Relaxed structures from a DFT study of H on O's site in ZrO2 (Pca21)

They can include metastable forms and reference structures, such as a clean host or a free molecule. Learned potentials proposed many of the starting structures, and made any amorphous part.

A periodic cell (HO63Zr32, charge +1), relaxed in r2SCAN:
96
Lattice="10.5722 0 0 5.2861 -10.1442 0 5.2861 0 -10.1948" pbc="T T T"
Zr 8.092 -1.183 -10.18
O 14.679 -9.968 -8.901
O 19.953 -9.942 -8.913
O 11.958 -5.315 -8.9
O 17.281 -5.258 -8.909
O 9.327 -4.85 -8.908
O 14.627 -4.895 -8.916
O 12.021 -0.185 -8.91
O 6.717 -0.069 -8.916
H 11.269 -7.936 -8.39
O 16.587 -7.935 -8.379
O 8.722 -7.285 -8.383
O 13.879 -7.28 -8.372
O 6.003 -2.852 -8.392
O 11.281 -2.902 -8.378
O 13.925 -2.191 -8.368
O 8.628 -2.162 -8.348
Zr 7.745 -3.868 -7.653
Zr 13.131 -8.994 -7.606
Zr 18.342 -8.957 -7.644
Zr 15.692 -6.253 -7.644
Zr 10.362 -6.163 -7.618
Zr 13.052 -3.896 -7.65
Zr 5.123 -1.175 -7.641
Zr 10.438 -1.201 -7.641
O 9.148 -9.954 -6.365
O 14.444 -9.97 -6.358
O 6.491 -5.256 -6.367
O 11.783 -5.242 -6.353
O 9.149 -4.885 -6.378
O 14.423 -4.891 -6.363
O 6.51 -0.18 -6.372
O 11.794 -0.178 -6.363
O 12.477 -7.933 -5.882
O 9.86 -7.267 -5.855
O 7.218 -7.945 -5.825
O 15.133 -7.282 -5.838
O 7.219 -2.89 -5.818
O 12.509 -2.873 -5.835
O 4.583 -2.187 -5.828
O 9.868 -2.192 -5.815
Zr 10.73 -8.959 -5.101
Zr 16.03 -8.959 -5.085
Zr 8.086 -6.258 -5.09
Zr 13.372 -6.256 -5.096
Zr 5.439 -3.888 -5.091
Zr 10.745 -3.875 -5.08
Zr 8.088 -1.201 -5.089
Zr 13.382 -1.185 -5.097
O 9.361 -9.957 -3.812
O 14.644 -9.965 -3.82
O 6.713 -5.264 -3.816
O 12.009 -5.255 -3.809
O 9.36 -4.893 -3.824
O 14.646 -4.894 -3.814
O 6.713 -0.184 -3.824
O 12.009 -0.184 -3.816
O 6.003 -7.962 -3.259
O 11.293 -7.945 -3.294
O 8.643 -7.269 -3.278
O 13.934 -7.274 -3.285
O 6.001 -2.884 -3.268
O 11.294 -2.883 -3.271
O 3.361 -2.197 -3.279
O 8.643 -2.2 -3.275
Zr 13.05 -8.962 -2.56
Zr 5.128 -6.26 -2.55
Zr 10.417 -6.254 -2.55
Zr 7.77 -3.898 -2.551
Zr 10.413 -1.194 -2.564
Zr 7.781 -8.967 -2.546
Zr 13.066 -3.889 -2.541
Zr 5.126 -1.187 -2.547
O 9.142 -9.964 -1.256
O 14.44 -9.957 -1.274
O 6.508 -5.263 -1.268
O 11.789 -5.26 -1.264
O 3.862 -4.9 -1.264
O 9.148 -4.89 -1.272
O 1.217 -0.207 -1.278
O 6.507 -0.19 -1.269
O 7.195 -7.968 -0.695
O 12.509 -7.952 -0.733
O 4.585 -7.263 -0.711
O 9.852 -7.275 -0.731
O 1.937 -2.882 -0.715
O 7.217 -2.889 -0.718
O 4.566 -2.196 -0.721
O 9.861 -2.191 -0.731
Zr 5.421 -9.004 -0.071
Zr 10.744 -8.963 -0.003
Zr 8.085 -6.266 -0.011
Zr 13.376 -6.259 0.001
Zr 5.445 -3.892 -0.013
Zr 10.73 -3.891 -0.008
Zr 8.093 -1.197 0

A periodic cell (HO63Zr32, charge -1), relaxed in r2SCAN:
96
Lattice="10.5722 0 0 5.2861 -10.1442 0 5.2861 0 -10.1948" pbc="T T T"
Zr 16.009 -8.97 -10.192
Zr 13.332 -6.285 -10.169
Zr 18.672 -6.256 -10.184
Zr 10.71 -3.899 -10.161
Zr 16.011 -3.886 -10.177
Zr 8.09 -1.173 -10.189
O 14.631 -9.972 -8.935
O 19.912 -9.927 -8.948
O 17.277 -5.279 -8.9
O 11.999 -5.243 -8.889
O 9.331 -4.909 -8.913
O 14.639 -4.892 -8.902
O 11.99 -0.196 -8.918
O 6.658 -0.103 -8.932
H 11.345 -7.809 -8.739
O 8.693 -7.307 -8.356
O 6.007 -2.863 -8.373
O 11.271 -2.879 -8.356
O 8.62 -2.184 -8.364
O 13.926 -2.183 -8.376
O 16.558 -7.964 -8.35
O 13.845 -7.241 -8.302
Zr 10.394 -1.175 -7.652
Zr 5.127 -1.132 -7.656
Zr 18.333 -8.983 -7.649
Zr 12.95 -8.94 -7.567
Zr 10.433 -6.392 -7.566
Zr 15.683 -6.262 -7.636
Zr 7.772 -3.905 -7.647
Zr 13.056 -3.89 -7.643
O 9.127 -9.996 -6.379
O 14.44 -9.952 -6.381
O 6.507 -5.278 -6.367
O 9.178 -4.906 -6.383
O 14.448 -4.875 -6.359
O 11.788 -0.2 -6.376
O 11.822 -5.29 -6.349
O 6.582 -0.351 -6.333
O 7.242 -7.975 -5.808
O 15.177 -7.246 -5.8
O 7.256 -2.953 -5.781
O 12.503 -2.901 -5.815
O 4.579 -2.201 -5.82
O 9.871 -2.2 -5.814
O 12.587 -7.986 -5.698
O 9.867 -7.183 -5.669
Zr 10.76 -8.958 -5.197
Zr 16.014 -8.971 -5.112
Zr 8.084 -6.252 -5.079
Zr 13.396 -6.244 -5.072
Zr 5.455 -3.883 -5.099
Zr 10.735 -3.92 -5.11
Zr 8.099 -1.203 -5.097
Zr 13.374 -1.203 -5.101
O 9.335 -9.959 -3.845
O 14.629 -9.964 -3.833
O 6.699 -5.264 -3.796
O 11.99 -5.264 -3.797
O 9.342 -4.868 -3.801
O 14.639 -4.878 -3.806
O 6.698 -0.188 -3.816
O 11.977 -0.205 -3.837
O 5.981 -7.972 -3.277
O 5.984 -2.881 -3.26
O 11.274 -2.893 -3.277
O 3.341 -2.194 -3.268
O 11.268 -7.949 -3.24
O 13.925 -7.252 -3.241
O 8.607 -7.243 -3.224
O 8.624 -2.195 -3.242
Zr 7.771 -8.976 -2.59
Zr 13.017 -8.948 -2.567
Zr 5.115 -1.169 -2.569
Zr 10.394 -1.203 -2.575
Zr 5.122 -6.26 -2.549
Zr 10.39 -6.267 -2.534
Zr 7.753 -3.896 -2.528
Zr 13.042 -3.889 -2.536
O 9.139 -9.959 -1.284
O 14.428 -9.964 -1.295
O 3.846 -4.895 -1.264
O 1.22 -0.217 -1.297
O 6.494 -0.197 -1.268
O 6.478 -5.267 -1.241
O 11.773 -5.261 -1.25
O 9.115 -4.896 -1.243
O 7.208 -7.975 -0.769
O 4.56 -7.276 -0.751
O 12.503 -7.965 -0.7
O 9.847 -7.264 -0.675
O 1.929 -2.884 -0.712
O 7.207 -2.889 -0.703
O 4.56 -2.194 -0.718
O 9.859 -2.193 -0.726
Zr 5.435 -8.986 -0.098
Zr 8.083 -1.189 -0.01

A periodic cell (HO63Zr32, charge -3), relaxed in r2SCAN:
96
Lattice="10.5722 0 0 5.2861 -10.1442 0 5.2861 0 -10.1948" pbc="T T T"
Zr 16.015 -8.935 -10.191
Zr 18.704 -6.266 -10.16
Zr 10.703 -3.918 -10.153
Zr 8.094 -1.152 -10.141
O 14.767 -10.082 -9.011
O 19.948 -9.951 -8.958
O 17.278 -5.272 -8.908
O 12.049 -5.249 -8.897
O 9.316 -4.855 -8.934
O 14.65 -4.88 -8.922
O 12.056 -0.179 -8.908
O 6.701 -0.022 -8.908
H 11.469 -7.782 -8.739
O 14.048 -7.371 -8.558
O 16.636 -7.94 -8.372
O 8.758 -7.31 -8.357
O 11.277 -2.872 -8.374
O 6.016 -2.845 -8.39
O 13.933 -2.187 -8.383
O 8.611 -2.183 -8.333
Zr 18.375 -8.958 -7.663
Zr 15.662 -6.266 -7.677
Zr 10.409 -1.162 -7.655
Zr 5.149 -1.137 -7.663
Zr 7.801 -3.928 -7.643
Zr 13.051 -3.879 -7.646
Zr 10.606 -6.508 -7.473
Zr 12.844 -8.717 -7.421
O 9.131 -9.997 -6.385
O 14.464 -9.951 -6.405
O 6.495 -5.283 -6.379
O 14.445 -4.877 -6.4
O 11.799 -0.183 -6.38
O 11.785 -5.175 -6.295
O 9.144 -4.878 -6.345
O 6.546 -0.341 -6.337
O 15.115 -7.278 -5.881
O 7.245 -7.963 -5.815
O 7.23 -2.936 -5.774
O 12.481 -2.86 -5.822
O 4.564 -2.205 -5.833
O 9.852 -2.179 -5.807
O 9.917 -7.157 -5.561
O 12.696 -8.269 -5.274
Zr 10.748 -8.98 -5.128
Zr 15.984 -8.977 -5.15
Zr 13.294 -6.293 -5.143
Zr 8.078 -6.233 -5.092
Zr 5.432 -3.897 -5.118
Zr 10.685 -3.889 -5.093
Zr 8.08 -1.157 -5.134
Zr 13.366 -1.192 -5.109
O 14.597 -4.894 -3.853
O 9.291 -9.972 -3.834
O 14.61 -9.968 -3.845
O 6.671 -5.272 -3.818
O 11.942 -5.286 -3.793
O 9.296 -4.85 -3.797
O 6.643 -0.281 -3.783
O 11.946 -0.213 -3.844
O 5.943 -7.975 -3.307
O 11.258 -2.898 -3.253
O 3.321 -2.21 -3.281
O 8.564 -7.228 -3.226
O 13.902 -7.219 -3.182
O 5.94 -2.919 -3.247
O 8.61 -2.192 -3.25
O 11.189 -8.01 -3.136
Zr 7.745 -8.972 -2.598
Zr 12.992 -8.939 -2.621
Zr 5.094 -6.26 -2.567
Zr 10.374 -6.255 -2.555
Zr 10.375 -1.194 -2.578
Zr 7.724 -3.888 -2.539
Zr 13.033 -3.914 -2.548
Zr 5.088 -1.187 -2.544
O 9.108 -9.962 -1.293
O 14.414 -9.949 -1.314
O 6.468 -5.256 -1.26
O 11.771 -5.255 -1.256
O 3.839 -4.907 -1.286
O 9.121 -4.877 -1.261
O 1.206 -0.219 -1.293
O 6.474 -0.188 -1.252
O 7.201 -7.967 -0.805
O 9.875 -7.25 -0.754
O 12.542 -7.965 -0.695
O 4.606 -7.252 -0.712
O 1.941 -2.877 -0.712
O 7.21 -2.872 -0.719
O 4.551 -2.218 -0.721
O 9.863 -2.18 -0.727
Zr 5.451 -8.993 -0.086
Zr 8.081 -6.292 0
Zr 10.742 -3.876 0
Zr 8.077 -1.174 -0.021

A periodic cell (HO63Zr32, charge -2, atomic moments summing to 0.7 μB), relaxed in r2SCAN:
96
Lattice="10.5722 0 0 5.2861 -10.1442 0 5.2861 0 -10.1948" pbc="T T T"
Zr 13.353 -6.283 -10.176
Zr 18.685 -6.26 -10.177
Zr 16.02 -3.875 -10.179
Zr 8.096 -1.158 -10.176
Zr 10.704 -3.908 -10.149
O 14.672 -10.003 -8.977
O 19.91 -9.949 -8.963
O 17.284 -5.273 -8.905
O 12.026 -5.244 -8.901
O 9.336 -4.904 -8.923
O 14.654 -4.872 -8.911
O 12.003 -0.195 -8.922
O 6.657 -0.092 -8.938
H 11.409 -7.808 -8.776
O 16.583 -7.961 -8.363
O 8.694 -7.323 -8.384
O 13.941 -7.249 -8.384
O 6.014 -2.86 -8.371
O 11.273 -2.874 -8.355
O 8.621 -2.191 -8.365
O 13.929 -2.188 -8.381
Zr 18.346 -8.979 -7.661
Zr 15.689 -6.261 -7.657
Zr 10.381 -1.152 -7.661
Zr 5.132 -1.134 -7.663
Zr 7.802 -3.922 -7.645
Zr 13.052 -3.892 -7.65
Zr 12.82 -8.812 -7.547
Zr 10.509 -6.495 -7.546
O 9.119 -10.008 -6.384
O 14.443 -9.926 -6.396
O 6.52 -5.275 -6.373
O 9.18 -4.884 -6.358
O 14.459 -4.872 -6.374
O 11.787 -0.198 -6.383
O 11.847 -5.281 -6.324
O 6.563 -0.34 -6.336
O 7.24 -7.968 -5.818
O 15.169 -7.233 -5.812
O 7.253 -2.938 -5.783
O 12.501 -2.9 -5.817
O 4.575 -2.202 -5.819
O 9.868 -2.187 -5.815
O 9.869 -7.192 -5.642
O 12.605 -8.042 -5.55
Zr 10.748 -8.974 -5.169
Zr 15.997 -8.97 -5.139
Zr 8.089 -6.241 -5.091
Zr 13.396 -6.233 -5.074
Zr 5.463 -3.881 -5.112
Zr 10.725 -3.924 -5.123
Zr 8.101 -1.17 -5.127
Zr 13.364 -1.203 -5.106
O 9.313 -9.965 -3.845
O 14.619 -9.956 -3.841
O 6.695 -5.264 -3.804
O 11.983 -5.266 -3.793
O 9.336 -4.864 -3.799
O 14.632 -4.875 -3.82
O 6.682 -0.213 -3.81
O 11.962 -0.203 -3.849
O 5.965 -7.971 -3.287
O 5.972 -2.891 -3.26
O 11.27 -2.892 -3.277
O 3.332 -2.196 -3.27
O 8.617 -2.19 -3.252
O 11.236 -7.97 -3.198
O 8.591 -7.234 -3.226
O 13.915 -7.232 -3.216
Zr 7.757 -8.97 -2.597
Zr 13.004 -8.943 -2.582
Zr 5.122 -6.258 -2.552
Zr 5.106 -1.175 -2.567
Zr 10.385 -1.201 -2.588
Zr 10.387 -6.261 -2.536
Zr 7.748 -3.89 -2.534
Zr 13.037 -3.89 -2.534
O 9.131 -9.959 -1.298
O 14.414 -9.966 -1.311
O 11.771 -5.254 -1.251
O 3.844 -4.897 -1.274
O 1.218 -0.222 -1.31
O 6.488 -0.196 -1.269
O 6.473 -5.26 -1.249
O 9.118 -4.887 -1.25
O 7.209 -7.975 -0.778
O 12.517 -7.965 -0.708
O 4.582 -7.268 -0.739
O 9.86 -7.26 -0.703
O 1.935 -2.877 -0.713
O 7.209 -2.886 -0.712
O 4.561 -2.201 -0.723
O 9.861 -2.188 -0.734
Zr 5.425 -9.008 -0.111
Zr 10.723 -8.966 -0.002
Zr 8.078 -1.189 -0.016

A periodic cell (HO63Zr32, atomic moments summing to 0.7 μB), relaxed in r2SCAN:
96
Lattice="10.5722 0 0 5.2861 -10.1442 0 5.2861 0 -10.1948" pbc="T T T"
Zr 16.015 -8.969 -10.194
Zr 13.353 -6.272 -10.189
Zr 18.665 -6.26 -10.191
Zr 10.722 -3.897 -10.188
Zr 16.014 -3.892 -10.193
Zr 8.086 -1.18 -10.182
O 14.646 -9.967 -8.913
O 19.934 -9.939 -8.921
O 11.978 -5.278 -8.895
O 17.276 -5.272 -8.905
O 9.33 -4.884 -8.909
O 14.631 -4.891 -8.909
O 11.999 -0.194 -8.912
O 6.681 -0.093 -8.917
H 11.272 -7.903 -8.532
O 16.568 -7.952 -8.363
O 8.698 -7.301 -8.365
O 6.001 -2.865 -8.379
O 11.271 -2.893 -8.365
O 8.617 -2.174 -8.351
O 13.92 -2.187 -8.366
O 13.857 -7.256 -8.338
Zr 13.05 -8.972 -7.593
Zr 18.33 -8.973 -7.643
Zr 10.392 -6.27 -7.606
Zr 15.683 -6.259 -7.64
Zr 7.756 -3.891 -7.649
Zr 13.05 -3.897 -7.643
Zr 5.122 -1.168 -7.648
Zr 10.411 -1.192 -7.644
O 9.146 -9.968 -6.372
O 14.442 -9.964 -6.366
O 6.498 -5.272 -6.367
O 11.803 -5.267 -6.353
O 9.163 -4.898 -6.383
O 14.436 -4.883 -6.359
O 11.791 -0.194 -6.368
O 6.545 -0.273 -6.347
O 7.224 -7.967 -5.812
O 12.527 -7.963 -5.789
O 15.152 -7.268 -5.82
O 9.857 -7.227 -5.76
O 7.235 -2.925 -5.798
O 12.504 -2.887 -5.821
O 4.579 -2.195 -5.822
O 9.867 -2.198 -5.811
Zr 10.744 -8.964 -5.139
Zr 16.018 -8.969 -5.095
Zr 8.086 -6.262 -5.086
Zr 13.38 -6.254 -5.084
Zr 5.446 -3.891 -5.094
Zr 10.739 -3.901 -5.093
Zr 8.09 -1.205 -5.092
Zr 13.379 -1.194 -5.097
O 9.345 -9.96 -3.824
O 14.632 -9.968 -3.822
O 6.702 -5.267 -3.807
O 11.995 -5.264 -3.802
O 9.346 -4.883 -3.812
O 14.637 -4.887 -3.809
O 6.703 -0.191 -3.815
O 11.989 -0.199 -3.823
O 5.989 -7.97 -3.266
O 11.279 -7.951 -3.269
O 13.927 -7.268 -3.265
O 5.988 -2.886 -3.262
O 11.279 -2.893 -3.27
O 3.347 -2.197 -3.272
O 8.629 -2.199 -3.256
O 8.623 -7.258 -3.247
Zr 7.77 -8.973 -2.563
Zr 13.032 -8.958 -2.559
Zr 5.116 -1.183 -2.553
Zr 10.4 -1.202 -2.566
Zr 5.12 -6.262 -2.549
Zr 10.402 -6.264 -2.543
Zr 7.758 -3.899 -2.541
Zr 13.05 -3.891 -2.538
O 9.138 -9.961 -1.266
O 14.43 -9.963 -1.279
O 6.493 -5.268 -1.257
O 11.782 -5.265 -1.257
O 3.853 -4.895 -1.263
O 9.134 -4.892 -1.26
O 1.217 -0.214 -1.282
O 6.498 -0.198 -1.264
O 7.2 -7.971 -0.726
O 12.501 -7.961 -0.715
O 4.565 -7.27 -0.74
O 9.848 -7.269 -0.701
O 1.932 -2.886 -0.71
O 7.21 -2.89 -0.708
O 4.561 -2.195 -0.715
O 9.858 -2.193 -0.722
Zr 5.424 -8.988 -0.077
Zr 8.085 -1.196 -0.001

A periodic cell (HO63Zr32, charge +1), relaxed in r2SCAN:
96
Lattice="10.5722 0 0 5.2861 -10.1442 0 5.2861 0 -10.1948" pbc="T T T"
Zr 13.378 -6.256 -10.175
Zr 10.722 -3.873 -10.171
O 14.636 -9.959 -8.925
O 19.928 -9.957 -8.916
O 17.279 -5.263 -8.927
O 9.34 -4.889 -8.92
O 14.647 -4.875 -8.91
O 6.713 -0.192 -8.92
O 11.993 -0.189 -8.919
O 11.998 -5.277 -8.806
O 11.283 -7.962 -8.385
O 16.575 -7.954 -8.369
O 8.644 -7.261 -8.371
O 13.945 -7.278 -8.385
O 6.001 -2.875 -8.39
O 8.646 -2.198 -8.376
O 13.931 -2.179 -8.382
O 11.283 -2.88 -8.349
Zr 13.054 -8.962 -7.665
Zr 10.361 -6.292 -7.682
Zr 7.756 -3.884 -7.655
Zr 13.083 -3.838 -7.655
Zr 5.142 -1.174 -7.657
Zr 10.401 -1.168 -7.66
Zr 18.336 -8.973 -7.649
Zr 15.692 -6.261 -7.648
O 9.151 -9.964 -6.367
O 14.427 -9.943 -6.371
O 6.485 -5.247 -6.359
H 11.705 -5.182 -6.385
O 9.174 -4.871 -6.367
O 14.34 -4.949 -6.358
O 6.5 -0.166 -6.363
O 11.803 -0.206 -6.371
O 12.478 -7.887 -5.873
O 4.554 -2.225 -5.857
O 7.242 -7.959 -5.821
O 15.182 -7.283 -5.811
O 9.887 -7.228 -5.833
O 7.216 -2.874 -5.828
O 12.487 -2.945 -5.815
O 9.863 -2.155 -5.813
Zr 10.724 -8.952 -5.099
Zr 16.041 -8.982 -5.094
Zr 8.088 -6.251 -5.094
Zr 5.447 -3.883 -5.079
Zr 10.684 -3.838 -5.075
Zr 8.082 -1.173 -5.101
Zr 13.381 -1.2 -5.106
Zr 13.447 -6.332 -5.022
O 11.999 -5.252 -3.923
O 9.357 -9.975 -3.831
O 14.642 -9.958 -3.819
O 6.733 -5.259 -3.791
O 9.351 -4.884 -3.806
O 14.676 -4.905 -3.799
O 6.709 -0.178 -3.823
O 12.007 -0.2 -3.821
O 6.006 -7.96 -3.271
O 11.307 -7.941 -3.294
O 8.656 -7.281 -3.3
O 6.004 -2.876 -3.279
O 11.274 -2.888 -3.269
O 3.361 -2.212 -3.295
O 8.641 -2.194 -3.28
O 13.958 -7.275 -3.241
Zr 7.772 -8.966 -2.553
Zr 10.403 -6.263 -2.564
Zr 13.059 -3.903 -2.577
Zr 5.125 -1.183 -2.552
Zr 13.049 -8.979 -2.54
Zr 5.166 -6.257 -2.513
Zr 7.775 -3.878 -2.53
Zr 10.412 -1.179 -2.549
O 9.145 -9.967 -1.276
O 14.437 -9.957 -1.272
O 11.795 -5.266 -1.313
O 3.857 -4.882 -1.273
O 9.146 -4.893 -1.261
O 1.219 -0.188 -1.272
O 6.503 -0.185 -1.274
O 6.504 -5.25 -1.214
O 12.502 -7.956 -0.727
O 7.218 -7.944 -0.734
O 4.579 -7.255 -0.703
O 9.854 -7.263 -0.74
O 1.935 -2.889 -0.747
O 7.216 -2.879 -0.705
O 4.578 -2.195 -0.728
O 9.856 -2.195 -0.732
Zr 5.451 -8.963 -0.01
Zr 10.727 -8.954 -0.003
Zr 13.368 -6.247 -0.022
Zr 10.738 -3.893 -0.02
Zr 2.799 -1.194 -0.011
Zr 8.091 -1.174 -0.011

A periodic cell (HO63Zr32, charge -1), relaxed in r2SCAN:
96
Lattice="10.5722 0 0 5.2861 -10.1442 0 5.2861 0 -10.1948" pbc="T T T"
Zr 10.736 -8.959 -10.166
Zr 16.03 -8.947 -10.186
Zr 13.388 -6.256 -10.194
Zr 18.686 -6.254 -10.184
Zr 13.348 -1.23 -10.142
O 14.653 -9.961 -8.918
O 19.944 -9.965 -8.894
O 12.007 -5.289 -8.878
O 17.302 -5.256 -8.919
O 14.647 -4.904 -8.932
O 9.375 -4.84 -8.909
O 6.721 -0.195 -8.911
O 12.031 -0.112 -8.911
O 11.373 -2.692 -8.612
O 11.294 -7.946 -8.352
O 16.588 -7.928 -8.361
O 13.943 -7.281 -8.376
O 6.01 -2.893 -8.367
O 8.647 -2.196 -8.383
O 8.676 -7.234 -8.343
O 13.938 -2.202 -8.329
Zr 15.692 -6.244 -7.654
Zr 10.415 -1.175 -7.662
Zr 13.042 -8.953 -7.647
Zr 18.373 -8.936 -7.647
Zr 10.459 -6.176 -7.586
Zr 7.781 -3.892 -7.644
Zr 12.943 -3.905 -7.58
Zr 5.126 -1.203 -7.641
H 11.11 -4.285 -7.035
O 9.16 -9.954 -6.356
O 14.443 -9.943 -6.363
O 6.493 -5.27 -6.366
O 14.43 -4.886 -6.377
O 6.515 -0.204 -6.361
O 11.806 -0.214 -6.367
O 9.09 -4.956 -6.337
O 9.851 -2.201 -5.877
O 7.237 -7.989 -5.805
O 12.52 -7.978 -5.807
O 9.896 -7.252 -5.755
O 15.177 -7.275 -5.821
O 7.218 -2.893 -5.821
O 12.515 -2.928 -5.773
O 4.579 -2.191 -5.805
Zr 10.751 -3.964 -5.157
Zr 10.751 -8.964 -5.089
Zr 16.022 -8.982 -5.101
Zr 8.072 -6.292 -5.075
Zr 13.4 -6.266 -5.119
Zr 5.444 -3.9 -5.107
Zr 8.114 -1.196 -5.111
Zr 13.386 -1.184 -5.095
O 11.985 -5.27 -3.863
O 9.353 -9.967 -3.818
O 14.651 -9.967 -3.805
O 6.693 -5.278 -3.817
O 9.338 -4.907 -3.819
O 14.636 -4.89 -3.817
O 6.725 -0.202 -3.808
O 11.999 -0.2 -3.811
O 5.99 -7.961 -3.272
O 5.993 -2.892 -3.288
O 11.281 -2.892 -3.254
O 3.351 -2.194 -3.278
O 8.649 -2.207 -3.296
O 11.274 -7.98 -3.239
O 8.628 -7.277 -3.243
O 13.908 -7.265 -3.22
Zr 10.41 -6.262 -2.562
Zr 7.775 -3.903 -2.58
Zr 13.035 -3.894 -2.571
Zr 5.13 -1.19 -2.558
Zr 7.757 -8.974 -2.536
Zr 13.059 -8.98 -2.524
Zr 5.111 -6.267 -2.544
Zr 10.405 -1.212 -2.533
O 9.138 -9.963 -1.267
O 6.51 -5.274 -1.26
O 11.791 -5.27 -1.283
O 3.855 -4.893 -1.273
O 9.148 -4.889 -1.279
O 1.204 -0.191 -1.259
O 6.481 -0.192 -1.251
O 14.407 -9.986 -1.239
O 7.236 -2.882 -0.804
O 4.556 -2.208 -0.772
O 7.228 -7.965 -0.71
O 12.52 -7.953 -0.696
O 4.588 -7.269 -0.711
O 9.87 -7.257 -0.721
O 1.931 -2.886 -0.728
O 9.86 -2.203 -0.701
Zr 5.457 -3.869 -0.032
Zr 10.73 -3.904 -0.001
Zr 2.804 -1.195 -0.008

A periodic cell (HO63Zr32, atomic moments summing to 0.7 μB), relaxed in r2SCAN:
96
Lattice="10.5722 0 0 5.2861 -10.1442 0 5.2861 0 -10.1948" pbc="T T T"
Zr 10.736 -8.953 -10.186
Zr 13.375 -6.248 -10.177
Zr 10.729 -3.864 -10.193
Zr 13.365 -1.191 -10.186
O 14.636 -9.953 -8.927
O 19.928 -9.958 -8.912
O 17.283 -5.257 -8.925
O 9.345 -4.859 -8.919
O 14.643 -4.888 -8.915
O 6.71 -0.196 -8.918
O 12.001 -0.155 -8.919
O 11.99 -5.28 -8.837
O 11.295 -2.805 -8.454
O 11.291 -7.956 -8.373
O 16.58 -7.939 -8.371
O 13.942 -7.277 -8.379
O 8.662 -7.247 -8.37
O 5.996 -2.884 -8.38
O 8.634 -2.187 -8.379
O 13.916 -2.19 -8.372
Zr 13.045 -8.958 -7.659
Zr 18.35 -8.953 -7.654
Zr 15.689 -6.251 -7.651
Zr 7.764 -3.882 -7.653
Zr 5.125 -1.185 -7.656
Zr 10.404 -1.165 -7.668
Zr 10.397 -6.23 -7.637
Zr 13.015 -3.861 -7.608
O 9.154 -9.956 -6.367
O 14.434 -9.944 -6.371
O 6.492 -5.255 -6.365
O 9.143 -4.899 -6.355
O 14.388 -4.925 -6.353
O 6.501 -0.189 -6.367
O 11.805 -0.209 -6.371
H 11.827 -5.347 -6.324
O 7.242 -7.968 -5.823
O 12.51 -7.952 -5.828
O 15.181 -7.281 -5.815
O 9.897 -7.231 -5.8
O 7.217 -2.88 -5.825
O 12.511 -2.941 -5.793
O 4.561 -2.212 -5.844
O 9.858 -2.172 -5.839
Zr 10.736 -8.956 -5.099
Zr 16.035 -8.983 -5.098
Zr 8.083 -6.262 -5.09
Zr 13.433 -6.314 -5.059
Zr 5.444 -3.889 -5.095
Zr 10.711 -3.878 -5.131
Zr 8.093 -1.179 -5.107
Zr 13.38 -1.189 -5.103
O 11.988 -5.254 -3.899
O 9.356 -9.97 -3.828
O 14.644 -9.958 -3.816
O 6.714 -5.265 -3.803
O 9.34 -4.89 -3.814
O 14.658 -4.895 -3.805
O 6.713 -0.187 -3.818
O 12.004 -0.193 -3.818
O 5.998 -7.954 -3.277
O 11.29 -7.953 -3.274
O 8.642 -7.277 -3.283
O 5.998 -2.88 -3.288
O 11.284 -2.873 -3.279
O 3.359 -2.2 -3.29
O 8.643 -2.195 -3.288
O 13.936 -7.266 -3.241
Zr 10.401 -6.256 -2.568
Zr 7.775 -3.885 -2.553
Zr 13.043 -3.893 -2.579
Zr 5.125 -1.185 -2.556
Zr 7.764 -8.963 -2.547
Zr 13.05 -8.975 -2.538
Zr 5.143 -6.255 -2.526
Zr 10.409 -1.192 -2.545
O 9.141 -9.96 -1.276
O 14.423 -9.961 -1.261
O 11.789 -5.264 -1.302
O 3.854 -4.882 -1.275
O 9.142 -4.886 -1.267
O 1.212 -0.183 -1.268
O 6.494 -0.183 -1.269
O 6.505 -5.257 -1.234
O 12.508 -7.951 -0.72
O 7.221 -7.946 -0.728
O 4.582 -7.255 -0.711
O 9.857 -7.256 -0.736
O 1.927 -2.885 -0.742
O 7.218 -2.874 -0.749
O 4.563 -2.194 -0.749
O 9.857 -2.194 -0.725
Zr 10.732 -8.944 -0.003
Zr 13.379 -6.245 -0.013
Zr 10.727 -3.895 -0.012
Zr 2.796 -1.19 -0.015
